Relaxed structures: CsSrF3

One point defect at a time was put into CsSrF3: F vacancy; Li interstitial. The perfect cell has 30 atoms. Its lattice was held, and the atoms relaxed.

CsSrF3 (R-3c), relaxed in r2SCAN+D3(BJ):
{"group": "R-3c", "cell": {"a": 6.723, "c": 16.247}, "sites": [["Cs", "6a", 0, 0, 0.25], ["F", "18e", 0, 0.4542, 0.25], ["Sr", "6b", 0, 0, 0]]}

A neutral F vacancy in CsSrF3 (R-3c), 30-atom cell, spin-polarized, relaxed in r2SCAN:
{"group": "C2", "cell": {"a": 11.687, "b": 6.747, "c": 16.325, "beta": 90.0}, "sites": [["Cs", "2a", 0, 0.6666, 0], ["Cs", "2b", 0, 0.6646, 0.5], ["Cs", "4c", 0.1658, 0.1699, 0.6668], ["Cs", "4c", 0.1716, 0.1653, 0.1739], ["F", "2b", 0, 0.2002, 0.5], ["F", "4c", 0.0656, 0.947, 0.3277], ["F", "4c", 0.0688, 0.3845, 0.8239], ["F", "4c", 0.1021, 0.8884, 0.8395], ["F", "4c", 0.1042, 0.4471, 0.3384], ["F", "4c", 0.1644, 0.6387, 0.6649], ["F", "4c", 0.1681, 0.6901, 0.1664], ["F", "4c", 0.2299, 0.8854, 0.4938], ["F", "4c", 0.2342, 0.4564, 0.9893], ["Sr", "4c", 0.0009, 0.6673, 0.2497], ["Sr", "4c", 0.1662, 0.1693, 0.9176], ["Sr", "4c", 0.1671, 0.1676, 0.4173]]}

A neutral F vacancy in CsSrF3 (R-3c), 30-atom cell, spin-polarized, relaxed in PBEsol:
{"group": "C2", "cell": {"a": 11.61, "b": 6.703, "c": 16.2, "beta": 90.0}, "sites": [["Cs", "2a", 0, 0.3296, 0], ["Cs", "2b", 0, 0.3329, 0.5], ["Cs", "4c", 0.1661, 0.8383, 0.1664], ["Cs", "4c", 0.1702, 0.8299, 0.6738], ["F", "2a", 0, 0.8752, 0], ["F", "4c", 0.0609, 0.6184, 0.8274], ["F", "4c", 0.0646, 0.0449, 0.3233], ["F", "4c", 0.1052, 0.5495, 0.3412], ["F", "4c", 0.1075, 0.1187, 0.8391], ["F", "4c", 0.1651, 0.2965, 0.165], ["F", "4c", 0.1675, 0.3643, 0.6668], ["F", "4c", 0.226, 0.5471, 0.9933], ["F", "4c", 0.2317, 0.1291, 0.4877], ["Sr", "4c", 0.0001, 0.3335, 0.7498], ["Sr", "4c", 0.1669, 0.8341, 0.9173], ["Sr", "4c", 0.1675, 0.8363, 0.4171]]}

A neutral F vacancy in CsSrF3 (R-3c), 30-atom cell, spin-polarized, relaxed in r2SCAN+D3(BJ):
{"group": "C2", "cell": {"a": 11.645, "b": 6.723, "c": 16.247, "beta": 90.0}, "sites": [["Cs", "2a", 0, 0.3309, 0], ["Cs", "2b", 0, 0.334, 0.5], ["Cs", "4c", 0.1654, 0.8368, 0.1669], ["Cs", "4c", 0.1722, 0.8321, 0.6737], ["F", "2a", 0, 0.8668, 0], ["F", "4c", 0.0653, 0.6159, 0.8269], ["F", "4c", 0.0674, 0.0496, 0.3236], ["F", "4c", 0.1012, 0.5532, 0.3408], ["F", "4c", 0.105, 0.1158, 0.8392], ["F", "4c", 0.1639, 0.3057, 0.1649], ["F", "4c", 0.1695, 0.3558, 0.6665], ["F", "4c", 0.2292, 0.5496, 0.9928], ["F", "4c", 0.234, 0.1249, 0.4885], ["Sr", "4c", 0.0016, 0.334, 0.7495], ["Sr", "4c", 0.1649, 0.836, 0.4182], ["Sr", "4c", 0.1674, 0.8342, 0.9173]]}

A neutral Li interstitial in CsSrF3 (R-3c), 30-atom cell, relaxed in r2SCAN:
31
Lattice="-3.3737 5.8434 0 3.3737 5.8434 0 0 0 -16.3254" pbc="T T T"
Sr 3.296 5.85 -16.266
F 0.279 2.021 -15.074
F -1.857 4.712 -14.876
Cs -0.043 7.778 -14.946
F 1.549 5.157 -14.818
Sr -0.016 3.849 -13.621
F 1.773 8.435 -12.286
F -1.536 8.82 -12.328
Cs -0.029 11.54 -12.26
F -0.136 5.676 -12.104
Sr -0.012 7.695 -10.859
Cs -0.078 3.466 -9.867
F -1.972 6.833 -9.879
F 0.019 9.628 -9.403
F 1.588 6.56 -9.332
Li 0.82 5.728 -8.005
Sr -3.041 5.801 -8.05
F -0.77 5.2 -7.665
F 0.108 2.166 -7.061
F 1.784 5.066 -6.701
Cs -0.261 8.098 -6.392
Sr -0.164 3.996 -5.486
F 1.542 3.005 -4.026
F 0.104 5.871 -4.019
F 1.698 8.719 -3.967
Cs 3.104 5.939 -3.798
Sr -0.117 7.817 -2.651
Cs -0.101 3.91 -1.387
F -1.714 6.579 -1.4
F 1.594 7.015 -1.174
F -0.345 9.72 -1.244

A neutral Li interstitial in CsSrF3 (R-3c), 30-atom cell, relaxed in PBEsol:
31
Lattice="-3.3515 5.805 0 3.3515 5.805 0 0 0 -16.2002" pbc="T T T"
Sr 3.276 5.812 -16.13
F 0.365 2.06 -15.041
F -1.851 4.638 -14.771
Cs -0.016 7.752 -14.823
F 1.548 5.224 -14.633
Sr 0.007 3.823 -13.528
F -1.486 8.791 -12.253
F 1.824 8.307 -12.207
Cs 0.008 11.445 -12.132
F -0.234 5.605 -11.987
Sr 0.006 7.638 -10.803
Cs -0.103 3.455 -9.783
F -1.947 6.866 -9.767
F 0.144 9.604 -9.426
F 1.571 6.486 -9.279
Sr -3.034 5.765 -8.015
Li 0.788 5.7 -7.927
F -0.8 5.165 -7.54
F 0.101 2.123 -6.965
F 1.788 4.969 -6.675
Cs -0.293 8.058 -6.308
Sr -0.173 3.96 -5.427
F 1.519 2.997 -3.977
F 0.11 5.879 -4.049
F 1.647 8.694 -3.924
Cs 3.059 5.898 -3.785
Sr -0.137 7.759 -2.607
F -1.717 6.434 -1.453
Cs -0.12 3.858 -1.379
F 1.596 6.989 -1.165
F -0.428 9.628 -1.183

A neutral Li interstitial in CsSrF3 (R-3c), 30-atom cell, relaxed in r2SCAN+D3(BJ):
31
Lattice="-3.3616 5.8225 0 3.3616 5.8225 0 0 0 -16.2468" pbc="T T T"
Sr 3.281 5.827 -16.195
F 0.292 1.973 -14.949
Cs -0.042 7.753 -14.867
F -1.867 4.659 -14.818
F 1.517 5.133 -14.78
Sr -0.022 3.836 -13.555
F -1.523 8.816 -12.257
F 1.76 8.412 -12.219
Cs -0.041 11.512 -12.224
F -0.127 5.674 -12.062
Sr -0.012 7.672 -10.793
F -1.973 6.781 -9.854
Cs -0.061 3.449 -9.83
F 1.595 6.539 -9.29
F -0.033 9.564 -9.288
Li 0.831 5.701 -7.969
Sr -3.021 5.785 -7.999
F -0.755 5.166 -7.65
F 0.114 2.174 -7.049
F 1.782 5.087 -6.636
Cs -0.238 8.086 -6.378
Sr -0.162 3.988 -5.466
F 1.53 2.978 -4.018
F 0.111 5.825 -3.965
F 1.681 8.683 -3.97
Cs 3.101 5.917 -3.786
Sr -0.117 7.789 -2.643
Cs -0.103 3.89 -1.38
F -1.694 6.547 -1.383
F -0.379 9.693 -1.254
F 1.612 7.05 -1.16
